Relaxed structures: La3Zn2

In La3Zn2, every Zn atom was replaced by Ga or In. Each began in the structure of La3Zn2, and the atoms and the lattice relaxed within its symmetry.

La3Zn2 (I4/mmm), relaxed in HSE06 (our DFT code):
{"group": "I4/mmm", "cell": {"a": 3.829, "c": 20.138}, "sites": [["La", "2a", 0, 0, 0], ["La", "4e", 0, 0, 0.1786], ["Zn", "4e", 0, 0, 0.4087]]}

La3Zn2 (I4/mmm), relaxed in HISS (our DFT code):
{"group": "I4/mmm", "cell": {"a": 3.837, "c": 20.292}, "sites": [["La", "2a", 0, 0, 0], ["La", "4e", 0, 0, 0.1774], ["Zn", "4e", 0, 0, 0.4096]]}

La3Zn2 (I4/mmm), relaxed in LDA (CP2K):
{"group": "I4/mmm", "cell": {"a": 3.729, "c": 19.263}, "sites": [["La", "2a", 0, 0, 0], ["La", "4e", 0, 0, 0.1819], ["Zn", "4e", 0, 0, 0.4062]]}

La3Ga2 (I4/mmm), relaxed in PBEsol (our DFT code):
{"group": "I4/mmm", "cell": {"a": 3.791, "c": 18.615}, "sites": [["Ga", "4e", 0, 0, 0.4], ["La", "2a", 0, 0, 0], ["La", "4e", 0, 0, 0.1882]]}

La3Ga2 (I4/mmm), relaxed in LDA (CP2K):
{"group": "I4/mmm", "cell": {"a": 3.79, "c": 18.707}, "sites": [["Ga", "4e", 0, 0, 0.4016], ["La", "2a", 0, 0, 0], ["La", "4e", 0, 0, 0.1857]]}

La3In2 (I4/mmm), relaxed in PBEsol (our DFT code):
{"group": "I4/mmm", "cell": {"a": 4.092, "c": 17.728}, "sites": [["In", "4e", 0, 0, 0.3982], ["La", "2a", 0, 0, 0], ["La", "4e", 0, 0, 0.1922]]}

La3In2 (I4/mmm), relaxed in LDA (CP2K):
{"group": "I4/mmm", "cell": {"a": 4.1, "c": 17.392}, "sites": [["In", "4e", 0, 0, 0.3985], ["La", "2a", 0, 0, 0], ["La", "4e", 0, 0, 0.1914]]}
